Relaxed structures from a DFT study of Al on Pb's site in PbZrO3 (Pbam)

They can include metastable forms and reference structures, such as a clean host or a free molecule. Learned potentials proposed many of the starting structures, and made any amorphous part.

A periodic cell (AlO96Pb31Zr32, charge +1), relaxed in r2SCAN:
160
Lattice="0 11.8259 -8.2202 0 -11.8259 -8.2202 -11.8314 0 -8.2202" pbc="T T T"
Zr -10.272 -1.398 -22.569
O -11.446 0.482 -22.012
O -10.502 -1.831 -20.55
O -10.577 3.24 -20.55
Al -11.33 1.56 -20.55
O -11.445 0.483 -19.087
O -5.812 0.051 -18.862
O -11.784 5.872 -18.791
O -11.818 -5.862 -18.641
O -8.649 -0.191 -18.57
Zr -10.432 -7.377 -18.487
Zr -10.272 -1.398 -18.531
Zr -7.446 1.454 -18.525
Zr -10.415 4.311 -18.537
O -9.134 -3.101 -18.274
O -6.15 -2.796 -18.288
O -11.706 -8.968 -18.191
O -5.784 2.863 -18.214
O -8.789 2.966 -18.159
Pb -10.113 -4.401 -16.464
Pb -7.159 -1.481 -16.475
O -10.698 -1.162 -16.476
Pb -4.727 1.538 -16.463
Pb -10.61 1.55 -16.451
O -10.098 4.775 -16.486
O -7.739 7.03 -16.453
Pb -10.609 -10.276 -16.43
Pb -7.693 -7.474 -16.436
O -10.098 -7.05 -16.394
O -7.739 -4.796 -16.427
O -4.733 -1.194 -16.44
O -1.183 1.001 -16.434
O -7.082 1.094 -16.439
Pb -7.693 4.352 -16.446
Pb -10.113 7.425 -16.416
O -10.699 10.663 -16.404
O -8.787 -8.859 -14.721
O -5.77 2.838 -14.655
O -11.704 2.856 -14.688
O -2.846 3.01 -14.666
O -9.109 -3.167 -14.622
O -3.181 -3.132 -14.635
O -6.118 -2.851 -14.566
O -8.732 3.056 -14.646
O -9.132 8.726 -14.606
O -0.296 -2.657 -14.501
Zr -7.445 -10.372 -14.357
Zr -4.483 -7.387 -14.402
Zr -7.366 -4.434 -14.38
Zr -10.294 -1.481 -14.393
Zr -4.369 -1.474 -14.388
Zr -7.452 1.458 -14.392
Zr -1.561 1.482 -14.448
Zr -10.432 4.449 -14.394
Zr -4.519 4.451 -14.387
Zr -7.361 7.378 -14.39
Zr -10.414 -7.515 -14.344
O -8.826 -0.059 -14.254
O -2.825 -0.107 -14.253
O -8.651 11.636 -14.315
O -5.922 5.938 -14.241
O -11.819 5.963 -14.24
O -11.786 -5.956 -14.089
O -5.965 -5.95 -14.142
O -2.941 -5.908 -14.008
O -11.78 0.024 -14.007
O -5.865 0.017 -14.009
O -8.879 5.89 -14.026
O -2.924 5.862 -14.043
O -8.895 -6.07 -13.871
Pb -4.717 -10.409 -12.331
O -7.218 -10.025 -12.331
O -4.282 -7.74 -12.33
Pb -1.816 -7.375 -12.331
Pb -7.421 -7.234 -12.331
Pb -10.081 -4.482 -12.33
Pb -4.16 -4.446 -12.329
O -7.58 -4.109 -12.33
O -1.659 -4.014 -12.33
O -10.459 -1.799 -12.33
O -4.54 -1.84 -12.33
Pb -1.194 -1.634 -12.33
Pb -7.054 -1.489 -12.33
Pb -10.655 1.418 -12.331
Pb -4.786 1.487 -12.331
O -7.229 1.82 -12.33
O -1.288 1.908 -12.33
O -10.245 4.078 -12.33
O -4.33 4.087 -12.33
Pb -7.749 4.454 -12.331
Pb -1.785 4.498 -12.331
Pb -10.052 7.413 -12.33
Pb -4.111 7.412 -12.33
O -7.585 7.741 -12.33
O -4.571 9.963 -12.33
Pb -7.076 10.322 -12.328
O -8.894 -6.071 -10.789
O -2.94 -5.91 -10.653
O -11.779 0.025 -10.653
O -5.865 0.017 -10.652
O -8.878 5.889 -10.634
O -2.923 5.861 -10.617
O -5.964 -5.948 -10.518
O -8.825 -0.06 -10.405
O -2.826 -0.106 -10.407
O -5.921 5.94 -10.42
Zr -1.526 -10.377 -10.281
Zr -4.483 -7.387 -10.258
Zr -7.366 -4.434 -10.281
Zr -1.437 -4.423 -10.264
Zr -10.295 -1.481 -10.267
Zr -4.369 -1.474 -10.272
Zr -7.453 1.458 -10.268
Zr -4.519 4.451 -10.273
Zr -1.388 7.336 -10.293
Zr -7.362 7.378 -10.27
Zr -4.371 10.344 -10.278
O -0.296 -2.656 -10.158
Zr -1.562 1.482 -10.212
O -6.12 -2.85 -10.096
O -3.165 8.672 -10.07
O -0.201 9.007 -10.101
O -2.806 -8.781 -10.008
O -9.111 -3.168 -10.039
O -3.183 -3.134 -10.027
O -5.772 2.839 -10.006
O -2.849 3.009 -9.993
O -8.735 3.054 -10.014
O -0.028 2.986 -9.745
Pb -4.169 7.44 -8.251
Pb -1.272 10.271 -8.275
Pb -1.698 -7.464 -8.206
O -4.188 -7.03 -8.224
O -1.72 -4.718 -8.212
Pb -4.169 -4.386 -8.188
Pb -1.271 -1.555 -8.165
Pb -7.159 -1.481 -8.184
O -4.733 -1.193 -8.221
O -1.184 1.001 -8.226
O -7.081 1.094 -8.222
Pb -4.727 1.538 -8.198
Pb -1.699 4.363 -8.235
O -4.188 4.796 -8.217
O -1.72 7.108 -8.229
O -0.026 -8.841 -6.695
O -3.162 -3.152 -6.371
O -6.147 -2.798 -6.374
O -5.782 2.862 -6.445
O -2.804 3.047 -6.43
O -0.198 -2.821 -6.34
Zr -4.371 -1.482 -6.162
Zr -1.526 1.449 -6.159
Zr -1.437 7.403 -6.176
Zr -1.388 -4.489 -6.147
O -2.892 -0.07 -6.003
O -5.813 0.05 -5.798
O -1.653 -4.11 -4.11
Pb -1.145 -1.509 -4.109
O -1.315 1.822 -4.11
O -2.89 -0.072 -2.217

A periodic cell (AlO96Pb31Zr32, atomic moments summing to 0.6 μB), relaxed in r2SCAN:
160
Lattice="0 11.8259 -8.2202 0 -11.8259 -8.2202 -11.8314 0 -8.2202" pbc="T T T"
Zr -10.273 -1.416 -22.581
O -11.497 0.424 -22.023
O -10.507 -1.84 -20.55
O -10.558 3.075 -20.55
Al -11.362 1.459 -20.55
O -11.497 0.424 -19.076
O -5.818 0.061 -18.866
Zr -10.412 4.28 -18.673
O -11.775 5.913 -18.66
O -11.806 -5.844 -18.625
O -8.672 -0.168 -18.594
Zr -10.428 -7.373 -18.469
Zr -10.273 -1.416 -18.519
Zr -7.45 1.459 -18.533
O -9.132 -3.102 -18.277
O -6.156 -2.778 -18.292
O -11.72 -8.949 -18.175
O -5.776 2.878 -18.23
O -8.797 2.971 -18.196
Pb -7.165 -1.487 -16.465
O -10.702 -1.143 -16.474
Pb -4.736 1.55 -16.47
Pb -10.618 1.577 -16.459
Pb -7.746 4.4 -16.516
O -10.093 4.766 -16.492
Pb -10.618 -10.249 -16.422
Pb -7.746 -7.426 -16.365
O -10.093 -7.06 -16.389
O -7.708 -4.783 -16.444
Pb -10.108 -4.461 -16.431
O -4.731 -1.183 -16.445
O -1.188 1.019 -16.43
O -7.087 1.117 -16.447
O -7.709 7.043 -16.436
Pb -10.108 7.366 -16.449
O -10.703 10.683 -16.406
O -8.796 -8.854 -14.684
O -9.075 -3.133 -14.662
O -11.718 2.876 -14.705
O -2.845 3.029 -14.665
O -3.194 -3.13 -14.612
O -6.12 -2.821 -14.586
O -5.759 2.839 -14.634
O -8.743 3.057 -14.633
O -9.13 8.725 -14.604
O -0.301 -2.648 -14.505
Zr -7.368 -4.418 -14.378
Zr -10.286 -1.495 -14.386
Zr -4.381 -1.467 -14.39
Zr -7.462 1.473 -14.399
Zr -1.577 1.487 -14.448
Zr -10.428 4.453 -14.412
Zr -4.53 4.467 -14.395
Zr -7.361 7.388 -14.388
Zr -7.45 -10.368 -14.349
O -8.822 -0.057 -14.263
O -2.847 -0.091 -14.259
O -11.807 5.98 -14.256
O -8.672 11.658 -14.29
Zr -10.412 -7.546 -14.208
O -11.776 -5.914 -14.222
O -5.913 -5.916 -14.154
O -5.896 5.972 -14.217
O -8.802 -6.066 -14.007
O -2.918 -5.911 -13.999
O -11.781 0.047 -14.022
O -5.877 0.023 -14.004
O -8.87 5.894 -14.032
O -2.909 5.861 -14.043
Pb -4.722 -10.389 -12.331
O -7.186 -9.987 -12.331
O -4.283 -7.73 -12.33
Pb -1.801 -7.36 -12.331
Pb -7.331 -7.185 -12.33
Pb -10.176 -4.785 -12.33
Pb -4.17 -4.437 -12.329
O -7.516 -4.164 -12.33
O -1.633 -4.014 -12.33
O -4.558 -1.831 -12.33
O -10.478 -1.727 -12.33
Pb -1.188 -1.629 -12.33
Pb -7.062 -1.475 -12.33
Pb -10.653 1.393 -12.331
Pb -4.802 1.494 -12.33
O -7.245 1.82 -12.33
O -1.308 1.873 -12.33
O -10.242 4.097 -12.33
O -4.291 4.105 -12.33
Pb -7.78 4.443 -12.331
Pb -1.847 4.49 -12.331
Pb -10.049 7.412 -12.33
Pb -4.11 7.444 -12.33
O -7.587 7.761 -12.33
O -4.578 9.971 -12.33
Pb -7.081 10.321 -12.33
O -8.802 -6.067 -10.654
O -2.918 -5.911 -10.661
O -5.877 0.024 -10.657
O -11.78 0.048 -10.638
O -8.869 5.893 -10.629
O -2.908 5.86 -10.617
O -5.912 -5.914 -10.506
O -8.823 -0.057 -10.396
O -2.848 -0.09 -10.402
O -5.896 5.973 -10.443
Zr -1.528 -10.368 -10.282
Zr -7.368 -4.418 -10.283
Zr -1.436 -4.418 -10.265
Zr -10.287 -1.496 -10.273
Zr -4.382 -1.467 -10.271
Zr -7.463 1.473 -10.261
Zr -4.531 4.467 -10.266
Zr -7.362 7.387 -10.272
Zr -1.396 7.352 -10.281
Zr -4.375 10.359 -10.279
Zr -4.459 -7.379 -10.247
O -0.302 -2.648 -10.153
Zr -1.578 1.488 -10.212
O -6.122 -2.82 -10.075
O -3.181 8.677 -10.087
O -0.208 9.03 -10.099
O -2.801 -8.772 -9.994
O -9.077 -3.135 -9.999
O -3.196 -3.131 -10.049
O -5.761 2.84 -10.026
O -2.848 3.028 -9.994
O -8.746 3.055 -10.026
O -0.029 2.995 -9.778
Pb -1.659 4.378 -8.271
Pb -1.256 10.29 -8.274
Pb -1.658 -7.449 -8.17
O -4.18 -7.01 -8.214
O -1.747 -4.691 -8.219
Pb -4.182 -4.374 -8.195
Pb -7.166 -1.487 -8.195
Pb -1.256 -1.536 -8.165
O -4.731 -1.182 -8.216
O -1.189 1.02 -8.23
O -7.086 1.116 -8.213
Pb -4.735 1.55 -8.192
O -4.181 4.815 -8.226
O -1.746 7.135 -8.222
Pb -4.182 7.452 -8.244
O -0.028 -8.832 -6.663
O -3.178 -3.146 -6.354
O -6.153 -2.779 -6.368
O -5.774 2.876 -6.43
O -2.799 3.057 -6.443
O -0.205 -2.797 -6.342
Zr -1.395 -4.474 -6.159
Zr -4.375 -1.467 -6.161
Zr -1.528 1.458 -6.158
Zr -4.459 4.447 -6.192
Zr -1.437 7.409 -6.175
O -2.897 -0.058 -6.008
O -5.818 0.06 -5.794
O -1.625 -4.115 -4.11
Pb -1.119 -1.517 -4.11
O -1.323 1.831 -4.11
O -2.895 -0.06 -2.211

A periodic cell (AlO48Pb15Zr16, charge +1), relaxed in r2SCAN:
80
Lattice="-5.9157 0 8.2202 5.9157 0 8.2202 0 11.8259 0" pbc="T T T"
O -0.024 8.853 1.676
Zr -1.366 7.386 2.028
O -0.022 5.824 2.164
O -0.214 11.565 2.194
O 0.304 2.73 2.298
O -1.138 1.649 4.107
Al 0.372 2.646 4.106
O 1.614 3.945 4.106
Pb -1.879 4.63 4.098
Pb 1.831 7.451 4.112
O -1.55 7.716 4.106
O 1.264 10.056 4.107
Pb -1.126 10.409 4.104
O 2.921 5.932 5.716
O -2.968 5.935 5.751
O 0.301 2.735 5.915
O -0.011 5.834 6.046
O -0.211 11.567 6.016
O 2.936 0.069 6.082
O -3.082 0.156 6.13
Zr 4.376 1.498 6.144
Zr 1.568 10.421 6.146
Zr -1.493 1.433 6.203
Zr 1.526 4.487 6.201
Zr -1.366 7.385 6.184
Zr -4.375 10.359 6.152
O -2.696 3.111 6.363
O 3.259 3.192 6.403
O -3.028 8.811 6.406
O 2.823 8.772 6.388
O -0.026 8.856 6.542
Pb -4.564 1.423 8.061
Pb -1.143 10.322 8.116
O -1.083 1.345 8.213
O 4.828 1.349 8.22
Pb -1.686 4.378 8.169
O -4.135 4.709 8.206
O 1.784 4.702 8.227
O -1.764 6.994 8.231
O 4.154 6.992 8.201
Pb -4.171 7.556 8.243
Pb 1.742 7.561 8.191
O -4.669 10.732 8.203
O 1.247 10.734 8.229
Pb 4.234 4.382 8.267
Pb 4.772 10.319 8.326
Pb 1.35 1.421 8.375
O -2.662 3.187 10.018
O -3.089 8.777 10.041
O 2.895 8.819 10.019
O -0.05 8.906 9.974
O 3.224 3.117 10.079
Zr 4.423 1.434 10.231
O 0.304 2.741 10.158
Zr -4.389 4.488 10.233
O 2.83 0.159 10.3
Zr -1.541 1.497 10.289
Zr 1.426 4.444 10.272
Zr -1.392 7.408 10.269
Zr -4.348 10.419 10.287
Zr 1.541 10.359 10.283
O -2.981 0.068 10.351
O -0.06 5.832 10.455
O -0.062 11.762 10.594
O -2.998 5.934 10.714
O 2.944 5.939 10.682
Pb 1.187 1.556 12.327
O -1.294 1.813 12.326
O 1.673 4.087 12.326
Pb -1.682 4.482 12.336
Pb 1.839 7.443 12.339
O -1.601 7.764 12.326
O 1.341 10.029 12.326
Pb -1.157 10.453 12.328
O -0.062 11.762 14.058
O -0.057 5.832 14.191
Zr 1.43 4.442 14.382
Zr -1.389 7.408 14.386
O 0.304 2.741 14.495
O -0.055 8.91 14.673

A periodic cell (AlO48Pb15Zr16, charge +1), relaxed in r2SCAN:
80
Lattice="-5.9157 0 8.2202 5.9157 0 8.2202 0 11.8259 0" pbc="T T T"
O 0.057 2.942 1.876
O -0.269 9.163 1.91
Zr -1.404 7.429 2.047
O 0.058 5.995 2.284
O 0.483 0.505 2.575
Al 0.534 2.098 3.418
O -1.127 1.895 4.068
O 1.392 3.499 4.088
Pb -1.791 4.588 4.117
O -1.672 7.738 4.109
O 1.336 10.009 4.117
Pb 1.75 7.472 4.17
Pb -1.135 10.229 4.248
O 2.954 5.787 5.695
O -2.956 5.886 5.806
O 0.001 5.856 5.913
O -2.925 11.823 5.999
O 0.006 11.801 5.975
Zr -1.471 1.449 6.143
Zr 4.366 1.483 6.143
Zr 1.438 4.355 6.111
O 3.09 11.726 6.088
Zr -1.411 7.345 6.192
Zr -4.373 10.384 6.17
Zr 1.559 10.43 6.152
O -0.193 8.979 6.269
O -2.821 3.04 6.405
O -3.128 8.738 6.408
O 2.732 8.665 6.356
O 3.071 3.013 6.517
O 0.051 2.917 6.631
Pb 4.684 10.306 8.149
O -1.251 1.097 8.224
O 4.76 1.09 8.245
Pb -4.652 1.553 8.212
Pb 1.159 1.572 8.236
Pb -1.651 4.247 8.164
Pb 4.12 4.436 8.218
O -4.255 4.795 8.226
O 1.737 4.808 8.181
O -1.767 7.086 8.235
O 4.133 7.075 8.215
Pb -4.183 7.543 8.193
Pb 1.721 7.491 8.203
Pb -1.208 10.384 8.175
O 1.224 10.504 8.234
O -4.74 10.704 8.261
O 0.05 2.94 9.917
O -2.919 2.956 9.944
O 2.986 2.958 9.972
O 2.698 8.632 10.102
O -3.226 8.711 10.076
Zr 4.247 1.447 10.171
Zr -4.438 4.535 10.218
O -0.247 9.059 10.157
Zr -1.543 1.484 10.289
Zr 1.394 4.487 10.261
Zr -1.466 7.433 10.279
Zr 1.541 10.353 10.286
Zr -4.351 10.467 10.329
O -2.678 11.607 10.401
O 3.142 11.648 10.424
O -0.025 5.952 10.5
O 0.152 0.094 10.618
O 3.019 5.84 10.588
O -2.936 5.825 10.756
Pb -1.178 10.381 12.228
O -1.285 1.806 12.334
O 1.551 4.091 12.305
Pb 1.778 7.475 12.293
O -1.667 7.759 12.34
O 1.384 9.989 12.349
Pb 1.164 1.474 12.421
Pb -1.518 4.596 12.358
O 0.057 0.026 14.047
O -0.086 5.848 14.152
Zr 1.424 4.442 14.38
Zr -1.438 7.4 14.372
O 0.155 2.826 14.614
O -0.145 8.954 14.643

A periodic cell (AlO48Pb15Zr16, charge +1), relaxed in HSE06:
80
Lattice="-5.9157 0 8.2202 5.9157 0 8.2202 0 11.8259 0" pbc="T T T"
O -0.041 3.017 1.537
Zr -1.383 7.365 2.035
O -0.262 9.122 1.971
Zr 1.406 4.341 2.068
O 0.053 5.927 2.314
O 0.384 0.501 2.64
Al 0.492 1.587 4.108
O -1.301 1.923 4.108
O 1.252 3.273 4.107
Pb -1.825 4.537 4.105
Pb 1.771 7.366 4.107
O -1.668 7.75 4.107
O 1.347 10.035 4.107
Pb -1.145 10.148 4.107
O 0.383 0.499 5.574
O 2.942 5.777 5.662
O -2.91 5.878 5.866
O 0.055 5.928 5.9
Zr 4.382 1.455 6.143
Zr 1.406 4.34 6.144
Zr 1.583 10.434 6.108
O 3.191 11.634 6.072
O -2.784 11.711 6.071
Zr -1.551 1.493 6.218
Zr -1.382 7.364 6.179
O -0.263 9.123 6.243
Zr -4.333 10.389 6.186
O -2.877 2.994 6.442
O -3.177 8.683 6.366
O 2.714 8.712 6.358
O 3.037 2.955 6.485
O -0.042 3.017 6.675
O -1.164 1.035 8.21
O 4.752 1.033 8.225
Pb -4.738 1.604 8.219
Pb 1.177 1.605 8.215
Pb -1.741 4.325 8.226
Pb 4.175 4.325 8.203
O 1.692 4.755 8.173
O -1.751 7.138 8.229
O 4.165 7.14 8.204
Pb -4.132 7.485 8.206
Pb 1.784 7.487 8.229
Pb 4.686 10.304 8.153
O 1.163 10.612 8.171
O -4.222 4.758 8.261
Pb -1.229 10.308 8.285
O -4.752 10.61 8.261
O 0.091 2.9 9.985
O -2.877 2.958 9.952
O 3.041 2.998 9.993
O -3.2 8.712 10.077
O 2.741 8.689 10.065
O -0.195 9.006 10.137
Zr 4.364 1.494 10.217
Zr 1.583 10.39 10.249
Zr -1.534 1.456 10.292
Zr 1.417 4.47 10.252
Zr -1.439 7.407 10.292
Zr -4.331 10.433 10.326
O -2.725 11.636 10.361
O 3.129 11.715 10.364
O -0.055 5.901 10.474
O 0.145 0.069 10.61
O 3.001 5.882 10.568
O -2.977 5.779 10.773
Pb 1.144 1.457 12.325
O -1.27 1.758 12.328
O 1.578 4.131 12.327
Pb -1.549 4.617 12.322
Pb 1.828 7.505 12.332
O -1.648 7.719 12.327
O 1.442 10.032 12.327
Pb -1.086 10.341 12.331
O 0.147 0.069 14.044
O -0.049 5.905 14.181
Zr 1.417 4.468 14.4
Zr -1.44 7.404 14.363
O -0.198 9.008 14.515
O 0.089 2.902 14.674

A periodic cell (AlO48Pb15Zr16, net moment 1 μB), relaxed in HSE06:
80
Lattice="-5.9157 0 8.2202 5.9157 0 8.2202 0 11.8259 0" pbc="T T T"
O -0.032 3.015 1.579
Zr -1.382 7.369 2.038
O -0.262 9.133 1.957
Zr 1.405 4.3 2.197
O 0.096 5.977 2.265
O 0.327 0.444 2.623
Al 0.443 1.478 4.107
O -1.344 1.871 4.107
O 1.236 3.105 4.107
Pb -1.906 4.501 4.104
Pb 1.69 7.095 4.105
O -1.648 7.741 4.107
O 1.319 10.059 4.107
Pb -1.124 10.168 4.108
O 0.325 0.442 5.59
O 3.049 5.796 5.854
O -2.875 5.862 5.885
O 0.098 5.978 5.95
Zr 1.405 4.3 6.016
Zr 4.379 1.457 6.132
Zr 1.591 10.401 6.105
O -2.803 11.721 6.088
O 3.167 11.662 6.053
Zr -1.572 1.503 6.23
Zr -1.381 7.369 6.177
Zr -4.34 10.391 6.201
O -3.192 8.684 6.338
O -0.264 9.134 6.256
O -2.89 2.996 6.427
O 3.036 2.971 6.432
O 2.745 8.734 6.389
O -0.032 3.015 6.633
Pb 4.112 4.396 8.141
O -1.171 1.062 8.224
O 4.745 1.059 8.211
Pb -4.752 1.644 8.246
Pb 1.164 1.646 8.189
O 1.715 4.734 8.157
O -1.731 7.165 8.21
O 4.184 7.167 8.224
Pb -4.124 7.421 8.235
Pb 1.792 7.427 8.203
Pb 4.692 10.304 8.168
O 1.158 10.634 8.172
Pb -1.803 4.392 8.289
O -4.199 4.736 8.277
Pb -1.222 10.307 8.27
O -4.758 10.633 8.26
O 0.089 2.912 9.994
O -2.879 2.973 10.003
O 3.027 2.998 10.007
O -3.169 8.734 10.046
O 2.729 8.69 10.091
O -0.2 9.05 10.129
Zr 4.343 1.504 10.204
Zr 1.413 4.481 10.221
Zr 1.577 10.39 10.233
Zr -1.537 1.456 10.304
Zr -1.434 7.417 10.286
Zr -4.324 10.4 10.329
O 3.11 11.725 10.346
O 0.005 5.949 10.403
O -2.749 11.661 10.38
O 3.037 5.865 10.548
O 0.131 0.076 10.636
O -2.872 5.801 10.582
Pb 1.143 1.469 12.326
O -1.256 1.805 12.328
O 1.601 4.163 12.327
Pb -1.568 4.656 12.325
Pb 1.827 7.545 12.335
O -1.576 7.627 12.327
O 1.421 10.027 12.327
Pb -1.064 10.342 12.328
O 0.132 0.076 14.018
O 0.011 5.955 14.253
Zr 1.413 4.48 14.432
Zr -1.435 7.417 14.368
O -0.202 9.05 14.524
O 0.088 2.915 14.663

A periodic cell (AlO48Pb15Zr16, charge -1), relaxed in HSE06:
80
Lattice="-5.9157 0 8.2202 5.9157 0 8.2202 0 11.8259 0" pbc="T T T"
O -0.057 3.016 1.764
Zr -1.489 1.458 2.135
Zr 1.37 4.359 2.062
Zr -1.407 7.36 2.074
O 0.093 6.011 2.213
O -0.214 9.057 2.181
O 0.188 0.197 2.625
Al 1.265 0.586 4.128
O -1.68 1.838 4.127
Pb -1.871 4.392 4.125
O 1.608 4.369 4.127
Pb 1.731 7.098 4.143
O -1.716 7.707 4.128
Pb -1.318 10.183 4.132
O 1.677 10.512 4.126
O 0.186 0.194 5.627
O -2.907 5.867 5.847
O 3.026 5.907 5.828
O 0.103 6.02 6.04
Zr 4.222 1.417 6.085
Zr -1.491 1.458 6.121
O -0.218 9.061 6.072
Zr 1.372 4.355 6.194
Zr -1.411 7.359 6.18
Zr -4.395 10.349 6.193
Zr 1.495 10.262 6.223
O -2.838 11.703 6.169
O 3.071 3.067 6.436
O -3.202 8.697 6.355
O 2.72 8.683 6.398
O 3.165 11.543 6.355
O -2.901 2.987 6.477
O -0.06 3.018 6.486
Pb -4.829 1.455 7.985
Pb 4.508 10.47 8.088
O -1.228 1.147 8.249
O 4.685 1.145 8.226
Pb -1.758 4.219 8.22
O -4.187 4.806 8.25
O 1.727 4.809 8.224
O -1.733 7.175 8.223
Pb -4.122 7.352 8.216
O 1.124 10.574 8.222
Pb 4.168 4.215 8.252
O 4.178 7.181 8.252
Pb 1.791 7.347 8.259
O -4.799 10.575 8.251
Pb -1.409 10.465 8.394
Pb 1.087 1.451 8.492
O 0.021 2.964 10.014
O 3.022 2.994 10
O -2.841 3.07 10.043
O -3.188 8.691 10.065
O 2.713 8.696 10.13
O -2.757 11.549 10.113
O -0.288 9.118 10.226
Zr 1.394 4.425 10.275
Zr -1.421 7.361 10.287
Zr -4.422 10.263 10.25
Zr 1.521 10.348 10.284
O 3.074 11.708 10.304
Zr -1.695 1.418 10.389
O 0.085 6.01 10.424
O 0.15 0.199 10.452
O -2.89 5.907 10.643
O 3.001 5.875 10.634
Pb 1.159 1.383 12.346
O -1.136 1.768 12.348
O 1.629 4.123 12.348
Pb -1.889 4.448 12.341
Pb 1.832 7.333 12.336
O -1.606 7.768 12.348
Pb -1.236 10.107 12.349
O 1.358 10.2 12.348
O 0.155 0.204 14.241
O 0.084 6.011 14.276
Zr 1.393 4.427 14.418
Zr -1.418 7.363 14.41
O -0.293 9.122 14.469
O 0.016 2.968 14.688

A periodic cell (AlO48Pb15Zr16, net moment 1 μB), relaxed in HSE06:
80
Lattice="-5.9157 0 8.2202 5.9157 0 8.2202 0 11.8259 0" pbc="T T T"
O -0.031 3.013 1.555
O -0.261 9.129 1.976
Zr 1.408 4.317 2.149
Zr -1.368 7.352 2.053
O 0.113 5.952 2.328
O 0.323 0.446 2.639
Al 0.417 1.508 4.106
O -1.376 1.854 4.107
O 1.13 3.162 4.104
Pb -1.845 4.491 4.101
Pb 1.817 7.425 4.108
O -1.662 7.734 4.107
O 1.332 10.016 4.107
Pb -1.14 10.165 4.108
O 0.323 0.444 5.572
O -2.837 5.831 5.919
O 3.022 5.863 5.882
O 0.115 5.952 5.885
Zr 4.388 1.446 6.138
Zr 1.407 4.314 6.067
Zr 1.583 10.417 6.12
O -2.803 11.704 6.088
O 3.166 11.662 6.061
Zr -1.576 1.487 6.238
Zr -1.361 7.349 6.163
O -0.265 9.129 6.238
Zr -4.349 10.372 6.206
O -3.205 8.656 6.314
O 2.732 8.742 6.333
O 3.052 2.976 6.426
O -2.887 2.984 6.462
O -0.033 3.011 6.654
O -1.171 1.047 8.224
O 4.745 1.043 8.21
Pb -4.753 1.653 8.218
Pb 1.162 1.651 8.222
Pb -1.785 4.362 8.246
Pb 4.129 4.362 8.198
O 1.718 4.711 8.155
O -1.713 7.216 8.201
O 4.211 7.221 8.231
Pb -4.115 7.38 8.234
Pb 1.805 7.395 8.21
Pb 4.676 10.26 8.165
O 1.151 10.618 8.17
O -4.195 4.721 8.276
Pb -1.235 10.268 8.277
O -4.764 10.612 8.26
O 0.093 2.916 9.989
O -2.864 2.978 10.003
O 3.032 2.984 9.973
O -3.182 8.742 10.103
O 2.724 8.67 10.101
O -0.219 9.067 10.13
Zr 4.34 1.483 10.196
Zr 1.564 10.366 10.232
Zr -1.53 1.443 10.298
Zr 1.405 4.481 10.25
O 0.092 6.02 10.302
Zr -1.41 7.378 10.281
Zr -4.331 10.414 10.314
O 3.107 11.709 10.347
O -2.757 11.669 10.364
O 3.077 5.83 10.502
O 0.15 0.091 10.624
O -2.901 5.866 10.552
Pb 1.144 1.458 12.321
O -1.268 1.79 12.327
O 1.647 4.18 12.325
Pb -1.841 4.489 12.326
O -1.603 7.697 12.327
O 1.414 10.023 12.327
Pb -1.089 10.288 12.344
Pb 1.827 7.566 12.359
O 0.152 0.088 14.023
O 0.107 6.034 14.345
Zr 1.408 4.478 14.4
Zr -1.411 7.374 14.375
O -0.228 9.078 14.507
O 0.091 2.92 14.669

A periodic cell (AlO48Pb15Zr16, charge +1), relaxed in DD-RSH-CAM:
80
Lattice="-5.9157 0 8.2202 5.9157 0 8.2202 0 11.8259 0" pbc="T T T"
O -0.017 2.991 1.546
Zr -1.374 7.337 2.038
O -0.261 9.108 1.987
Zr 1.388 4.332 2.066
O 0.051 5.913 2.273
O 0.346 0.488 2.655
Al 0.483 1.576 4.108
O -1.29 1.931 4.108
O 1.238 3.26 4.108
Pb -1.877 4.48 4.104
Pb 1.809 7.361 4.107
O -1.667 7.714 4.107
O 1.34 10.042 4.106
Pb -1.101 10.115 4.107
O 0.346 0.486 5.559
O 2.932 5.775 5.652
O -2.916 5.881 5.92
O 0.053 5.912 5.94
Zr 4.364 1.448 6.146
Zr 1.389 4.33 6.146
Zr 1.595 10.437 6.102
O -2.804 11.743 6.087
O 3.159 11.662 6.078
Zr -1.544 1.492 6.222
Zr -1.372 7.336 6.175
O -0.262 9.108 6.226
Zr -4.315 10.422 6.18
O -3.182 8.698 6.33
O 2.719 8.724 6.337
O -2.836 3.022 6.414
O 3.064 2.975 6.458
O -0.017 2.99 6.667
Pb 4.743 10.264 8.148
O -1.16 1.075 8.219
O 4.756 1.073 8.217
Pb -4.776 1.647 8.177
Pb -1.816 4.322 8.2
Pb 4.099 4.323 8.231
O 1.7 4.675 8.177
O -1.753 7.202 8.231
O 4.163 7.205 8.203
Pb -4.096 7.565 8.185
Pb 1.82 7.57 8.248
O 1.176 10.539 8.176
Pb 1.14 1.649 8.259
O -4.213 4.679 8.257
Pb -1.172 10.268 8.288
O -4.74 10.537 8.257
O 0.14 2.865 10.041
O -2.85 2.979 9.98
O 3.081 3.025 10.021
O -3.195 8.724 10.097
O 2.737 8.704 10.1
O -0.2 8.994 10.149
Zr 4.372 1.492 10.213
Zr -1.553 1.447 10.289
Zr 1.399 4.496 10.256
Zr -1.432 7.403 10.292
Zr -4.32 10.435 10.332
Zr 1.6 10.421 10.255
O 3.109 11.747 10.348
O -2.758 11.663 10.354
O -0.065 5.896 10.457
O 2.997 5.884 10.513
O 0.125 0.042 10.587
O -2.987 5.777 10.782
Pb 1.096 1.509 12.323
O -1.258 1.71 12.328
O 1.624 4.17 12.327
Pb -1.615 4.614 12.32
Pb 1.859 7.579 12.334
O -1.658 7.69 12.327
O 1.421 10.046 12.327
Pb -1.048 10.323 12.334
O 0.125 0.04 14.066
O -0.059 5.899 14.199
Zr 1.399 4.493 14.396
Zr -1.432 7.399 14.362
O -0.203 8.996 14.501
O 0.138 2.867 14.619
